Relaxed structures: Ag2SnTiTe4

In Ag2SnTiTe4, a fraction x of the Ag atoms was replaced by Au. Every composition used one cell of 16 atoms with 4 of these sites, and the atoms and the lattice relaxed.

Ag2SnTiTe4 (Fmm2), relaxed in r2SCAN (our DFT code):
{"group": "Fmm2", "cell": {"a": 8.841, "b": 9.83, "c": 12.344}, "sites": [["Ag", "8b", 0.25, 0.25, 0.4982], ["Sn", "4a", 0, 0, 0.7678], ["Te", "8c", 0, 0.2078, 0.3596], ["Te", "8d", 0.2478, 0, 0.1089], ["Ti", "4a", 0, 0, 0.2317]]}

Ag2SnTiTe4 (Fmm2), relaxed in r2SCAN+D3(BJ) (our DFT code):
{"group": "Fmm2", "cell": {"a": 8.744, "b": 9.875, "c": 12.125}, "sites": [["Ag", "8b", 0.25, 0.25, 0.4996], ["Sn", "4a", 0, 0, 0.7732], ["Te", "8c", 0, 0.2061, 0.3584], ["Te", "8d", 0.2483, 0, 0.6073], ["Ti", "4a", 0, 0, 0.229]]}

Ag3AuSn2Ti2Te8 (C2), relaxed in PBEsol (VASP):
{"group": "C2", "cell": {"a": 9.527, "b": 12.178, "c": 8.868, "beta": 90.1}, "sites": [["Ag", "2a", 0, 0.7546, 0], ["Ag", "2b", 0, 0.2522, 0.5], ["Ag", "2b", 0, 0.7498, 0.5], ["Au", "2a", 0, 0.2595, 0], ["Sn", "4c", 0.2493, 0.4862, 0.2407], ["Te", "4c", 0.0379, 0.8844, 0.2523], ["Te", "4c", 0.0426, 0.3851, 0.7488], ["Te", "4c", 0.246, 0.1463, 0.0111], ["Te", "4c", 0.2492, 0.1385, 0.5002], ["Ti", "4c", 0.2473, 0.0186, 0.2525]]}

Ag3AuSn2Ti2Te8 (C2), relaxed in r2SCAN+D3(BJ) (our DFT code):
{"group": "C2", "cell": {"a": 9.817, "b": 12.099, "c": 8.758, "beta": 90.14}, "sites": [["Ag", "2a", 0, 0.7504, 0], ["Ag", "2b", 0, 0.251, 0.5], ["Ag", "2b", 0, 0.7442, 0.5], ["Au", "2a", 0, 0.2569, 0], ["Sn", "4c", 0.2489, 0.9774, 0.7621], ["Te", "4c", 0.0411, 0.8889, 0.253], ["Te", "4c", 0.0458, 0.392, 0.7498], ["Te", "4c", 0.2441, 0.1476, 0.006], ["Te", "4c", 0.248, 0.1389, 0.5086], ["Ti", "4c", 0.2465, 0.0211, 0.254]]}

AgAuSnTiTe4 (C2), relaxed in r2SCAN (our DFT code):
{"group": "C2", "cell": {"a": 8.882, "b": 12.27, "c": 6.577, "beta": 132.31}, "sites": [["Ag", "2b", 0, 0.5055, 0.5], ["Au", "2b", 0, 0.9985, 0.5], ["Sn", "2a", 0, 0.2342, 0], ["Te", "4c", 0.2136, 0.6378, 0.4174], ["Te", "4c", 0.2437, 0.8926, 0.9947], ["Ti", "2a", 0, 0.7682, 0]]}

AgAuSnTiTe4 (C2), relaxed in PBEsol (VASP):
{"group": "C2", "cell": {"a": 8.923, "b": 12.21, "c": 6.494, "beta": 133.37}, "sites": [["Ag", "2b", 0, 0.5055, 0.5], ["Au", "2b", 0, 0.0042, 0.5], ["Sn", "2a", 0, 0.2406, 0], ["Te", "4c", 0.2141, 0.6326, 0.4236], ["Te", "4c", 0.2387, 0.8925, 0.9957], ["Ti", "2a", 0, 0.7668, 0]]}

AgAuSnTiTe4 (C2), relaxed in r2SCAN+D3(BJ) (our DFT code):
{"group": "C2", "cell": {"a": 8.784, "b": 12.067, "c": 6.558, "beta": 131.87}, "sites": [["Ag", "2b", 0, 0.5043, 0.5], ["Au", "2b", 0, 0.997, 0.5], ["Sn", "2a", 0, 0.2282, 0], ["Te", "4c", 0.2116, 0.6394, 0.4136], ["Te", "4c", 0.2486, 0.8939, 0.9953], ["Ti", "2a", 0, 0.7712, 0]]}

AgAu3Sn2Ti2Te8 (C2), relaxed in PBEsol (VASP):
{"group": "C2", "cell": {"a": 9.271, "b": 12.261, "c": 9.059, "beta": 90.08}, "sites": [["Ag", "2a", 0, 0.7585, 0], ["Au", "2a", 0, 0.2558, 0], ["Au", "2b", 0, 0.2627, 0.5], ["Au", "2b", 0, 0.7508, 0.5], ["Sn", "4c", 0.2498, 0.5005, 0.2514], ["Te", "4c", 0.0305, 0.8787, 0.254], ["Te", "4c", 0.0331, 0.3787, 0.7523], ["Te", "4c", 0.2469, 0.1429, 0.4814], ["Te", "4c", 0.2485, 0.1401, 0.0177], ["Ti", "4c", 0.2483, 0.0124, 0.2504]]}

Au2SnTiTe4 (Fmm2), relaxed in r2SCAN (our DFT code):
{"group": "Fmm2", "cell": {"a": 8.95, "b": 9.595, "c": 12.216}, "sites": [["Au", "8b", 0.25, 0.25, 0.4971], ["Sn", "4a", 0, 0, 0.762], ["Te", "8c", 0, 0.2106, 0.3658], ["Te", "8d", 0.2432, 0, 0.1061], ["Ti", "4a", 0, 0, 0.2329]]}

Au2SnTiTe4 (Fmm2), relaxed in PBEsol (VASP):
{"group": "Fmm2", "cell": {"a": 9.038, "b": 9.28, "c": 12.217}, "sites": [["Au", "8b", 0.25, 0.25, 0.4933], ["Sn", "4a", 0, 0, 0.7512], ["Te", "8c", 0, 0.2171, 0.3716], ["Te", "8d", 0.2334, 0, 0.1076], ["Ti", "4a", 0, 0, 0.2367]]}

Au2SnTiTe4 (Fmm2), relaxed in r2SCAN+D3(BJ) (our DFT code):
{"group": "Fmm2", "cell": {"a": 8.847, "b": 9.635, "c": 12.027}, "sites": [["Au", "8b", 0.25, 0.25, 0.4983], ["Sn", "4a", 0, 0, 0.7687], ["Te", "8c", 0, 0.2081, 0.3638], ["Te", "8d", 0.2486, 0, 0.1052], ["Ti", "4a", 0, 0, 0.2294]]}
